Relaxed structures: PdCu3InBi

Hydrostatic pressure was applied to PdCu3InBi. The atoms and the lattice relaxed at each pressure.

PdCu3InBi (P-6m2), at 2 GPa, relaxed in r2SCAN (VASP):
{"group": "P-6m2", "cell": {"a": 4.558, "c": 5.582}, "sites": [["Bi", "1a", 0, 0, 0], ["Cu", "1c", "1/3", "2/3", 0], ["Cu", "2i", "2/3", "1/3", 0.2734], ["In", "1d", "1/3", "2/3", 0.5], ["Pd", "1b", 0, 0, 0.5]]}

PdCu3InBi (P-6m2), at 2 GPa, relaxed in PBE (VASP):
{"group": "P-6m2", "cell": {"a": 4.612, "c": 5.617}, "sites": [["Bi", "1a", 0, 0, 0], ["Cu", "1c", "1/3", "2/3", 0], ["Cu", "2i", "2/3", "1/3", 0.27], ["In", "1d", "1/3", "2/3", 0.5], ["Pd", "1b", 0, 0, 0.5]]}

PdCu3InBi (P-6m2), at 4 GPa, relaxed in r2SCAN (VASP):
{"group": "P-6m2", "cell": {"a": 4.537, "c": 5.532}, "sites": [["Bi", "1a", 0, 0, 0], ["Cu", "1c", "1/3", "2/3", 0], ["Cu", "2i", "2/3", "1/3", 0.2701], ["In", "1d", "1/3", "2/3", 0.5], ["Pd", "1b", 0, 0, 0.5]]}

PdCu3InBi (P-6m2), at 4 GPa, relaxed in PBE (VASP):
{"group": "P-6m2", "cell": {"a": 4.586, "c": 5.569}, "sites": [["Bi", "1a", 0, 0, 0], ["Cu", "1c", "1/3", "2/3", 0], ["Cu", "2i", "2/3", "1/3", 0.2677], ["In", "1d", "1/3", "2/3", 0.5], ["Pd", "1b", 0, 0, 0.5]]}

PdCu3InBi (P-6m2), at 8 GPa, relaxed in r2SCAN (VASP):
{"group": "P-6m2", "cell": {"a": 4.496, "c": 5.459}, "sites": [["Bi", "1a", 0, 0, 0], ["Cu", "1c", "1/3", "2/3", 0], ["Cu", "2i", "2/3", "1/3", 0.2671], ["In", "1d", "1/3", "2/3", 0.5], ["Pd", "1b", 0, 0, 0.5]]}

PdCu3InBi (P-6m2), at 8 GPa, relaxed in PBE (VASP):
{"group": "P-6m2", "cell": {"a": 4.54, "c": 5.493}, "sites": [["Bi", "1a", 0, 0, 0], ["Cu", "1c", "1/3", "2/3", 0], ["Cu", "2i", "2/3", "1/3", 0.2648], ["In", "1d", "1/3", "2/3", 0.5], ["Pd", "1b", 0, 0, 0.5]]}
